Relaxed structures from a DFT study of Sb on B's site in BAs (F-43m); neutral

They can include metastable forms, forms that only their symmetry keeps from distorting, and reference structures, such as a clean host or a free molecule. Many lattices were held, and may come from another functional.

A supercell with the defect (32 As, 31 B and 1 Sb atoms), relaxed in r2SCAN:
64
Lattice="0 9.573 0 -9.573 0 0 0 0 9.573" pbc="T T T"
B -2.44 2.439 0.001
B -7.113 7.113 0
As -3.583 1.19 1.192
As -5.946 3.608 1.189
As -1.19 3.583 1.192
As -3.608 5.946 1.189
As -8.365 5.972 1.192
As -5.972 8.365 1.192
As -8.112 1.443 1.445
As -1.444 8.112 1.445
B -9.572 2.44 2.442
B -4.775 2.386 2.388
B -7.169 4.78 2.387
B -2.386 4.775 2.388
B -9.556 7.115 2.442
B -4.78 7.169 2.387
B -7.115 9.556 2.442
B -2.44 9.572 2.442
As -5.946 1.187 3.61
As -1.19 1.19 3.585
As -8.367 3.607 3.609
As -3.578 3.578 3.58
As -1.188 5.946 3.61
As -5.977 5.977 3.58
As -8.365 8.365 3.584
As -3.608 8.367 3.609
B -7.169 2.385 4.782
B -2.386 2.386 4.776
B -9.564 4.776 4.778
B -4.778 4.778 4.779
B -7.169 7.169 4.776
B -2.385 7.169 4.782
B -9.564 9.564 4.779
B -4.776 9.563 4.778
As -3.608 1.187 5.948
As -1.188 3.608 5.948
As -8.367 5.945 5.947
As -5.945 8.367 5.947
As -8.365 1.19 5.974
As -5.977 3.578 5.979
As -3.578 5.977 5.979
As -1.19 8.365 5.974
B -9.556 2.44 7.117
B -9.572 7.113 7.115
B -7.113 9.572 7.115
B -2.44 9.556 7.117
B -4.78 2.385 7.171
B -7.169 4.774 7.171
B -2.385 4.78 7.171
B -4.774 7.169 7.171
As -1.442 1.442 8.115
As -8.105 8.105 8.107
As -5.973 1.19 8.367
As -8.365 3.583 8.367
As -3.607 3.607 8.368
As -5.945 5.945 8.369
As -1.19 5.972 8.367
As -3.583 8.365 8.367
B -7.115 2.44 9.558
B -9.564 4.778 9.566
B -4.776 4.776 9.565
B -2.44 7.115 9.558
Sb -9.559 9.558 9.562
B -4.778 9.564 9.566

A supercell with the defect (108 As, 107 B and 1 Sb atoms), relaxed in r2SCAN:
216
Lattice="0 14.3596 0 -14.3596 0 0 0 0 14.3596" pbc="T T T"
B -7.182 2.394 0.001
B -11.904 2.454 0.015
B -2.478 2.469 0.007
B -9.546 4.813 0.002
B -4.822 4.822 0.002
B -0.005 4.79 0.005
B -11.965 7.176 0.001
B -7.176 7.182 -0.001
B -2.396 7.179 -0.001
B -9.536 9.537 0.002
B -11.89 11.881 0.007
B -7.18 11.962 -0.001
B -9.569 14.354 0.005
As -8.374 1.196 1.201
As -3.605 1.202 1.197
As -10.722 3.636 1.209
As -5.991 3.596 1.198
As -1.205 3.598 1.205
As -13.163 5.984 1.201
As -8.363 5.996 1.2
As -3.597 5.989 1.199
As -10.763 8.367 1.198
As -5.988 8.37 1.197
As -1.197 8.371 1.197
As -3.618 10.74 1.195
As -13.156 10.754 1.197
As -8.369 10.762 1.199
As -10.761 13.154 1.205
As -5.987 13.161 1.197
As -1.359 12.999 1.36
As -12.883 1.476 1.526
B -7.18 0 2.396
B -2.434 0.014 2.434
B -9.556 2.398 2.404
B -4.794 2.398 2.397
B -11.96 4.802 2.404
B -7.178 4.79 2.398
B -2.398 4.795 2.398
B -9.568 7.18 2.398
B -4.788 7.181 2.395
B 0.001 7.179 2.396
B -11.961 9.565 2.397
B -7.177 9.571 2.395
B -2.393 9.567 2.393
B -14.344 11.924 2.434
B -9.564 11.96 2.398
B -4.791 11.965 2.393
B -0.007 2.469 2.478
B -11.89 14.352 2.478
As -10.715 1.197 3.645
As -5.989 1.198 3.595
As -1.197 1.202 3.605
As -13.162 3.644 3.645
As -8.369 3.594 3.598
As -3.592 3.591 3.592
As -10.765 5.99 3.598
As -5.982 5.984 3.593
As -1.199 5.989 3.597
As -13.16 8.37 3.595
As -8.374 8.376 3.592
As -3.592 8.375 3.593
As -1.194 10.74 3.618
As -10.767 10.767 3.592
As -5.984 10.766 3.592
As -13.156 13.161 3.605
As -8.369 13.16 3.597
As -3.618 13.164 3.618
B -14.357 0.002 4.795
B -4.803 0.004 4.803
B -11.959 2.399 4.803
B -7.178 2.396 4.793
B -2.397 2.398 4.794
B -9.572 4.787 4.791
B -4.788 4.788 4.788
B -0.002 4.822 4.822
B -11.963 7.18 4.793
B -7.179 7.179 4.788
B -2.395 7.181 4.788
B -14.354 9.556 4.803
B -9.57 9.57 4.788
B -4.785 9.573 4.785
B -11.961 11.962 4.794
B -7.177 11.963 4.787
B -2.393 11.965 4.792
B -9.536 14.356 4.822
As -13.16 1.199 5.991
As -8.363 1.196 6
As -3.595 1.198 5.989
As -10.765 3.593 5.995
As -5.985 3.592 5.985
As -1.198 3.596 5.991
As -13.163 5.995 6
As -8.376 5.982 5.986
As -3.592 5.984 5.982
As -10.767 8.374 5.985
As -5.983 8.375 5.983
As -1.197 8.37 5.988
As -13.16 10.763 5.989
As -8.374 10.766 5.982
As -3.592 10.766 5.984
As -10.763 13.16 5.991
As -5.988 13.161 5.988
As -1.197 13.161 5.988
B -7.176 -0.001 7.176
B -2.396 0 7.18
B -9.571 2.394 7.185
B -4.793 2.396 7.178
B -0.001 2.394 7.182
B -11.964 4.787 7.185
B -7.181 4.786 7.182
B -2.398 4.79 7.178
B -9.573 7.177 7.182
B -4.788 7.179 7.179
B 0.001 7.182 7.176
B -11.963 9.565 7.178
B -7.179 9.571 7.179
B -2.395 9.571 7.177
B -9.568 11.961 7.178
B -4.787 11.963 7.177
B 0.001 11.962 7.18
B -11.965 14.358 7.182
As -10.768 1.194 8.377
As -6 1.196 8.363
As -1.201 1.196 8.374
As -13.165 3.59 8.377
As -8.379 3.589 8.38
As -3.598 3.594 8.369
As -10.769 5.979 8.38
As -5.986 5.982 8.376
As -1.2 5.996 8.363
As -13.163 8.359 8.363
As -8.376 8.373 8.376
As -3.592 8.376 8.374
As -10.765 10.76 8.369
As -5.982 10.766 8.374
As -1.199 10.762 8.369
As -13.163 13.157 8.374
As -8.363 13.158 8.363
As -3.597 13.16 8.369
B -0.002 4.813 9.546
B -0.002 9.537 9.536
B -9.546 14.357 9.546
B -4.822 14.356 9.536
B -11.97 2.388 9.579
B -7.185 2.394 9.571
B -2.404 2.398 9.556
B -9.576 4.782 9.576
B -4.791 4.787 9.572
B -11.964 7.173 9.571
B -7.181 7.177 9.573
B -2.398 7.18 9.568
B -9.572 9.567 9.572
B -4.788 9.57 9.57
B -11.96 11.955 9.556
B -7.178 11.961 9.568
B -2.398 11.96 9.564
B -0.005 14.354 9.569
As -3.645 1.197 10.715
As -1.209 3.636 10.722
As -13.162 10.713 10.715
As -10.722 13.149 10.722
As -13.172 1.187 10.776
As -8.377 1.194 10.768
As -10.775 3.583 10.775
As -5.995 3.593 10.765
As -13.165 5.982 10.768
As -8.379 5.979 10.769
As -3.598 5.99 10.765
As -10.765 8.363 10.765
As -5.985 8.374 10.767
As -1.198 8.367 10.763
As -8.369 10.76 10.765
As -3.592 10.767 10.767
As -5.991 13.16 10.763
As -1.205 13.154 10.761
B -0.015 2.454 11.904
B -0.007 11.881 11.89
B -11.904 14.343 11.904
B -2.478 14.352 11.89
B -9.579 2.388 11.97
B -4.803 2.399 11.959
B -11.97 4.78 11.97
B -7.185 4.787 11.964
B -2.404 4.802 11.96
B -9.571 7.173 11.964
B -4.793 7.18 11.963
B -0.001 7.176 11.965
B -11.959 9.556 11.959
B -7.178 9.565 11.963
B -2.397 9.565 11.961
B -9.556 11.955 11.961
B -4.794 11.962 11.961
B -7.182 14.358 11.965
As -1.526 1.476 12.883
As -12.884 12.833 12.884
As -10.776 1.187 13.172
As -5.991 1.199 13.16
As -13.172 3.582 13.172
As -8.377 3.59 13.165
As -3.645 3.644 13.162
As -10.768 5.982 13.165
As -6 5.995 13.163
As -1.201 5.984 13.163
As -13.16 8.368 13.16
As -8.363 8.359 13.163
As -3.595 8.37 13.16
As -10.715 10.713 13.162
As -5.989 10.763 13.16
As -1.197 10.754 13.156
As -8.374 13.157 13.163
As -3.605 13.161 13.156
Sb -14.261 0.098 14.261
B -2.434 11.924 14.345
B -4.795 0.002 14.357
B -14.357 9.564 14.357
B -4.803 9.556 14.354

A supercell with the defect (32 As, 31 B and 1 Sb atoms), relaxed in HSE06 with r2SCAN's correction to the forces for the k-mesh:
64
Lattice="0 9.5368 0 -9.5368 0 0 0 0 9.5368" pbc="T T T"
B -2.444 2.44 0.01
B -4.761 4.77 0
B 0.001 4.765 -0.001
B -7.093 7.088 0.01
B -4.768 9.534 0
As -3.581 1.19 1.194
As -5.93 3.603 1.195
As -1.196 3.575 1.196
As -3.596 5.936 1.193
As -8.344 5.953 1.194
As -5.959 8.338 1.196
As -1.397 8.136 1.397
As -8.084 1.449 1.468
B -2.427 0.005 2.428
B -4.765 2.384 2.387
B -0.01 2.439 2.444
B -7.148 4.768 2.386
B -2.384 4.765 2.384
B -9.528 7.106 2.428
B -4.768 7.149 2.384
B -7.094 9.524 2.444
As -5.933 1.188 3.606
As -1.194 1.19 3.581
As -8.345 3.599 3.606
As -3.575 3.571 3.575
As -1.193 5.936 3.597
As -5.962 5.959 3.575
As -8.344 8.339 3.581
As -3.596 8.34 3.596
B -7.152 2.381 4.773
B -2.386 2.384 4.765
B -4.769 4.764 4.769
B 0 4.77 4.761
B -7.149 7.147 4.765
B -2.384 7.149 4.768
B -4.761 9.532 4.761
B 0.001 9.534 4.769
As -3.606 1.188 5.933
As -1.195 3.603 5.93
As -8.345 5.927 5.933
As -5.929 8.338 5.93
As -8.346 1.187 5.965
As -5.966 3.567 5.966
As -3.575 5.959 5.963
As -1.196 8.338 5.959
B -7.096 0 7.096
B -9.533 2.437 7.097
B -2.386 4.768 7.149
B -4.765 7.147 7.149
B -0.009 7.088 7.093
B -2.444 9.524 7.094
B -4.773 2.381 7.152
B -7.152 4.76 7.152
As -1.469 1.451 8.083
As -8.079 8.062 8.08
As -5.965 1.187 8.347
As -8.347 3.568 8.347
As -3.605 3.6 8.345
As -5.932 5.927 8.346
As -1.194 5.953 8.344
As -3.581 8.34 8.344
Sb -9.486 0.043 9.484
B -7.097 2.437 9.533
B -2.428 7.106 9.528

A supercell with the defect (32 As, 31 B and 1 Sb atoms), relaxed in HSE06 with r2SCAN's correction to the forces for the k-mesh:
64
Lattice="0 9.5368 0 -9.5368 0 0 0 0 9.5368" pbc="T T T"
B -2.438 2.44 0.008
B -7.097 7.099 0.008
As -3.579 1.193 1.195
As -5.935 3.602 1.194
As -1.195 3.577 1.195
As -3.604 5.933 1.194
As -8.344 5.958 1.195
As -5.96 8.342 1.195
As -8.092 1.444 1.446
As -1.446 8.09 1.446
B -2.438 0.01 2.438
B -4.765 2.386 2.384
B -0.008 2.44 2.438
B -7.15 4.772 2.384
B -2.384 4.767 2.384
B -9.526 7.099 2.438
B -4.77 7.152 2.384
B -7.097 9.528 2.438
As -5.935 1.192 3.604
As -1.195 1.193 3.579
As -8.345 3.602 3.604
As -3.575 3.573 3.575
As -1.194 5.933 3.604
As -5.964 5.962 3.575
As -8.344 8.342 3.579
As -3.604 8.343 3.604
B -9.536 0.001 4.767
B -4.767 0.001 4.767
B -7.15 2.386 4.77
B -2.384 2.386 4.765
B -9.536 4.769 4.767
B -4.767 4.769 4.767
B -7.15 7.152 4.765
B -2.384 7.152 4.77
As -3.604 1.192 5.935
As -1.194 3.602 5.935
As -8.345 5.933 5.935
As -5.935 8.343 5.935
As -8.344 1.193 5.96
As -5.964 3.573 5.964
As -3.575 5.962 5.964
As -1.195 8.342 5.96
B -7.097 0.01 7.097
B -9.526 2.44 7.097
B -0.008 7.099 7.097
B -2.438 9.528 7.097
B -4.77 2.386 7.15
B -7.15 4.767 7.15
B -2.384 4.772 7.15
B -4.765 7.152 7.15
As -1.446 1.444 8.092
As -8.092 8.09 8.092
As -5.96 1.193 8.344
As -8.344 3.577 8.344
As -3.604 3.602 8.345
As -5.935 5.933 8.345
As -1.195 5.958 8.344
As -3.579 8.342 8.344
Sb -9.536 0.001 9.536
B -4.767 0.001 9.536
B -7.097 2.44 9.526
B -9.536 4.769 9.536
B -4.767 4.769 9.536
B -2.438 7.099 9.526

A supercell with the defect (32 As, 31 B and 1 Sb atoms), relaxed in PBEsol with r2SCAN's correction to the forces for the k-mesh:
64
Lattice="0 9.5552 0 -9.5552 0 0 0 0 9.5552" pbc="T T T"
Sb -0.258 9.289 0.257
As -3.565 1.207 1.181
As -5.953 3.598 1.184
As -1.176 3.596 1.176
As -3.647 5.905 1.168
As -8.345 5.987 1.181
As -5.956 8.376 1.176
As -8.181 1.37 1.292
As -1.787 7.765 1.787
B -7.111 0.015 2.401
B -9.536 2.44 2.401
B -4.763 2.397 2.371
B -7.154 4.789 2.371
B -2.376 4.766 2.377
B -4.786 7.175 2.376
B -2.458 0.033 2.458
B -9.519 7.094 2.458
As -5.94 1.208 3.593
As -1.181 1.207 3.565
As -8.343 3.61 3.592
As -3.569 3.583 3.569
As -1.168 5.905 3.647
As -5.969 5.983 3.569
As -8.345 8.371 3.565
As -3.646 8.384 3.646
B -9.539 0.013 4.757
B -4.801 0.03 4.801
B -7.144 2.407 4.757
B -2.371 2.397 4.763
B -9.52 4.749 4.801
B -4.757 4.795 4.757
B -7.155 7.18 4.763
B -2.376 7.175 4.786
As -8.34 1.212 5.94
As -3.593 1.208 5.941
As -8.343 5.958 5.94
As -5.953 3.599 5.953
As -1.184 3.598 5.953
As -3.569 5.983 5.97
As -5.952 8.368 5.953
As -1.176 8.376 5.956
B -7.108 0.032 7.109
B -2.401 0.015 7.111
B -9.52 2.442 7.11
B -4.756 2.407 7.145
B -7.145 4.795 7.145
B -9.536 7.15 7.11
B -2.371 4.789 7.155
B -4.763 7.181 7.155
As -1.292 1.371 8.181
As -8.178 8.259 8.179
As -5.94 1.212 8.34
As -8.34 3.612 8.341
As -3.592 3.61 8.343
As -5.94 5.959 8.344
As -1.181 5.987 8.345
As -3.565 8.371 8.346
B -4.757 0.013 9.539
B -7.11 2.442 9.52
B -2.4 2.44 9.536
B -4.801 4.749 9.521
B -9.539 4.795 9.539
B -2.458 7.094 9.519
B -7.11 7.15 9.536

A supercell with the defect (32 As, 31 B and 1 Sb atoms), relaxed in PBEsol with r2SCAN's correction to the forces for the k-mesh:
64
Lattice="0 9.5552 0 -9.5552 0 0 0 0 9.5552" pbc="T T T"
B -4.777 0.001 -0.001
Sb 0.001 0.001 -0.001
B -2.444 2.446 0.011
B -4.777 4.779 -0.001
B 0.001 4.779 -0.001
B -7.109 7.111 0.011
As -3.586 1.196 1.197
As -5.945 3.61 1.196
As -1.197 3.584 1.197
As -3.612 5.943 1.196
As -8.36 5.969 1.197
As -5.971 8.358 1.197
As -8.101 1.455 1.456
As -1.456 8.099 1.456
B -2.444 0.013 2.444
B -4.775 2.391 2.389
B -0.011 2.446 2.444
B -7.164 4.781 2.389
B -2.389 4.776 2.389
B -9.542 7.111 2.444
B -4.779 7.166 2.389
B -7.109 9.544 2.444
As -5.945 1.195 3.612
As -1.197 1.196 3.586
As -8.361 3.61 3.612
As -3.582 3.58 3.582
As -1.196 5.943 3.612
As -5.976 5.974 3.582
As -8.36 8.358 3.586
As -3.612 8.359 3.612
B -4.777 0.001 4.777
B 0.001 0.001 4.777
B -7.164 2.391 4.779
B -2.389 2.391 4.775
B -4.777 4.779 4.777
B 0.001 4.779 4.777
B -7.164 7.166 4.775
B -2.389 7.166 4.779
As -3.612 1.195 5.945
As -1.196 3.61 5.945
As -8.361 5.943 5.945
As -5.945 8.359 5.945
As -8.36 1.196 5.971
As -5.976 3.58 5.976
As -3.582 5.974 5.976
As -1.197 8.358 5.971
B -7.109 0.013 7.109
B -9.542 2.446 7.109
B -0.011 7.111 7.109
B -2.444 9.544 7.109
B -4.779 2.391 7.164
B -7.164 4.776 7.164
B -2.389 4.781 7.164
B -4.775 7.166 7.164
As -1.456 1.455 8.101
As -8.101 8.099 8.101
As -5.971 1.196 8.36
As -8.36 3.584 8.36
As -3.612 3.61 8.361
As -5.945 5.943 8.361
As -1.197 5.969 8.36
As -3.586 8.358 8.36
B -7.109 2.446 9.542
B -2.444 7.111 9.542
